Tetragonal BaNa2HfSe4 from first principles

BaNa2HfSe4 was built from BaAg2HfSe4 (I222) by replacing Ag by Na.

How was it computed?
The geometry is from PBEsol (VASP, 520 eV cutoff) under symmetry constraints. Values from the hybrid HSE06 (VASP), the machine-learned potential PET-OMAD-S and r2SCAN (VASP) follow a separate relaxation.

Computing times, on virtual CPUs of a shared AMD EPYC server
Method | k-points | One run
PBEsol (VASP) | 5×5×5 | 3.3 min on 1 CPU
r2SCAN (VASP) | 5×5×5 | 5 min on 2 CPUs
LMBJ (VASP) | 5×5×5 | 33 min on 1 CPU
M06 (VASP) | 3×3×3 | 7 min on 12 CPUs
HSE06 (VASP) | 3×3×3 | 5.7 min on 16 CPUs
PET-OMAD-S | n/a | under 1 s on 1 CPU
One run is the wall time to compute the 8-atom cell from scratch, at fixed geometry with those k-points, plus any analysis of its bands, orbitals and charges, which differs between methods. Semilocal runs correct the energies, forces and stresses of HSE06 (VASP) for a coarse k-mesh, and a single run's time leaves them out.

The HSE06 k-mesh is coarse, which can put its gap about 0.05 eV off.

Where are the atoms?
{"space_group": "I-42m (No. 121)", "abc_angstrom": [7.534, 7.534, 8.239], "angles": [90, 90, 90], "sites": [["Se", "8i", 0.3055, 0.3055, 0.1705], ["Na", "4d", 0, 0.5, 0.25], ["Ba", "2a", 0, 0, 0], ["Hf", "2b", 0, 0, 0.5]]}

What does the calculation predict?
Band gap (eV): PBEsol gives 2.31, HSE06 gives 3.35, r2SCAN gives 2.82
Formation energy (eV/atom): PBEsol gives −1.372, HSE06 gives −1.584, PET-OMAD-S gives −1.364, r2SCAN gives −1.660
Volume per atom (Å³): PBEsol gives 29.23, HSE06 gives 30.31, PET-OMAD-S gives 29.36, r2SCAN gives 30.14
Mean static permittivity: PBEsol gives 12.5
Harmonic-mean electron mass (m_e): PBEsol gives 2.231, r2SCAN gives 2.421
Harmonic-mean hole mass (m_e): PBEsol gives 0.91, r2SCAN gives 0.99
Mean electronic permittivity: PBEsol gives 5.12
Highest TO phonon at Γ (cm⁻¹): PBEsol gives 234, PET-OMAD-S gives 232

In PBEsol the gap is direct; the valence edge is mainly Se p; the conduction edge is mainly Hf d.

What is known of its stability?
At 0 K, PBEsol finds it unstable against strain.